Relaxed structures: Cu2HgSnSe3Te

One point defect at a time was put into Cu2HgSnSe3Te: Sn vacancy; Sn-on-Hg antisite. The perfect cell has 32 atoms. Its lattice was held, and the atoms relaxed.

A neutral Sn vacancy in Cu2HgSnSe3Te (Cm), 32-atom cell, relaxed in r2SCAN:
31
Lattice="0 8.427 0 -8.4018 -4.2135 5.837 8.4796 -4.2135 5.8715" pbc="T T T"
Hg -2.065 4.213 2.832
Sn 2.069 4.213 2.818
Sn -2.167 0 2.866
Hg 2.519 0 2.95
Se -4.191 0 4.523
Te 0.079 0 4.537
Se 0.077 4.213 4.504
Te 4.27 4.213 4.524
Se 4.532 0 4.563
Te -4.257 4.213 4.576
Cu 4.216 -1.951 5.849
Cu 4.216 1.951 5.849
Cu -0.023 -2.18 5.896
Cu -4.07 -1.979 5.919
Cu -4.07 1.979 5.919
Cu -0.023 2.18 5.896
Se -6.282 -2.061 7.043
Se -6.282 2.061 7.043
Se -2.044 -2.306 7.105
Se 6.376 -2.192 7.103
Se 2.135 -2.084 7.101
Se 2.135 2.084 7.101
Se 6.376 2.192 7.103
Se -2.044 2.306 7.105
Hg -2.078 0 8.266
Sn 2.049 0 8.682
Hg 1.966 -4.213 8.897
Te -0.338 -4.213 10.344
Se 0.029 0 10.3
Cu 0.112 -6.375 11.639
Cu 0.112 -2.052 11.639

A neutral Sn vacancy in Cu2HgSnSe3Te (Cm), 32-atom cell, relaxed in PBEsol:
31
Lattice="0 8.3682 0 -8.3191 -4.1841 5.7956 8.3956 -4.1841 5.8293" pbc="T T T"
Sn -2.15 0 2.845
Hg -2.037 4.184 2.808
Sn 2.04 4.184 2.794
Hg 2.471 0 2.91
Se -4.177 0 4.519
Te 0.095 0 4.53
Se 4.504 0 4.508
Se 0.054 4.184 4.504
Te 4.237 4.184 4.516
Te -4.194 4.184 4.575
Cu 4.193 -1.934 5.807
Cu 4.193 1.934 5.807
Cu -0.009 -2.171 5.859
Cu -4.036 -1.963 5.884
Cu -4.036 1.963 5.884
Cu -0.009 2.171 5.859
Se 6.318 -2.153 7.027
Se -6.226 -2.065 6.965
Se 2.125 -2.09 7.029
Se -6.226 2.065 6.965
Se 2.125 2.09 7.029
Se 6.318 2.153 7.027
Se -2.02 -2.288 7.067
Se -2.02 2.288 7.067
Hg -2.041 0 8.265
Sn 2.036 0 8.62
Hg 1.949 -4.184 8.819
Te -0.382 -4.184 10.238
Se 0.007 0 10.247
Cu 0.098 -6.325 11.546
Cu 0.098 -2.043 11.546

A neutral Sn-on-Hg antisite in Cu2HgSnSe3Te (Cm), 32-atom cell, relaxed in r2SCAN:
32
Lattice="0 8.427 0 -8.4018 -4.2135 5.837 8.4796 -4.2135 5.8715" pbc="T T T"
Sn 2.55 0 2.658
Hg -2.104 4.213 2.839
Sn 1.965 4.213 2.829
Sn -2.057 0 2.857
Se -4.058 0 4.501
Te 0.175 0 4.516
Se 0.012 4.213 4.524
Te -4.296 4.213 4.579
Te 4.151 4.213 4.557
Se 4.501 0 4.766
Cu 8.377 -2.216 5.827
Cu 8.377 2.216 5.827
Cu 0.042 -2.2 5.853
Cu 4.232 -2.064 5.939
Cu -4.2 -1.993 5.855
Cu -4.2 1.993 5.855
Cu 4.232 2.064 5.939
Cu 0.042 2.2 5.853
Se -6.386 -1.908 6.937
Se -6.386 1.908 6.937
Se -2.09 -2.172 7.045
Se -2.09 2.172 7.045
Se 6.352 -2.185 7.124
Se 2.127 -2.059 7.107
Se 2.127 2.059 7.107
Se 6.352 2.185 7.124
Hg -2.068 0 8.643
Sn -2.106 -4.213 8.686
Hg 2.292 -4.213 8.746
Sn 2.041 0 8.692
Se 0.036 0 10.341
Te 0.047 -4.213 10.39

A neutral Sn-on-Hg antisite in Cu2HgSnSe3Te (Cm), 32-atom cell, relaxed in PBEsol:
32
Lattice="0 8.3682 0 -8.3191 -4.1841 5.7956 8.3956 -4.1841 5.8293" pbc="T T T"
Sn 2.552 0 2.595
Sn -2.03 0 2.837
Hg -2.081 4.184 2.828
Sn 1.943 4.184 2.833
Se -4.036 0 4.486
Te 0.22 0 4.482
Se -0.015 4.184 4.529
Te -4.246 4.184 4.577
Te 4.13 4.184 4.557
Se 4.41 0 4.73
Cu 0.043 -2.175 5.805
Cu 8.291 -2.201 5.791
Cu -4.156 -1.973 5.815
Cu -4.156 1.973 5.815
Cu 0.043 2.175 5.805
Cu 8.291 2.201 5.791
Cu 4.19 -2.039 5.9
Cu 4.19 2.039 5.9
Se -6.32 -1.894 6.864
Se -6.32 1.894 6.864
Se -2.064 -2.128 6.971
Se 2.103 -2.062 7.043
Se -2.064 2.128 6.971
Se 2.103 2.062 7.043
Se 6.283 -2.143 7.061
Se 6.283 2.143 7.061
Sn -2.086 -4.184 8.609
Hg -2.047 0 8.58
Sn 2.014 0 8.637
Hg 2.271 -4.184 8.671
Te 0.059 -4.184 10.341
Se 0.009 0 10.296
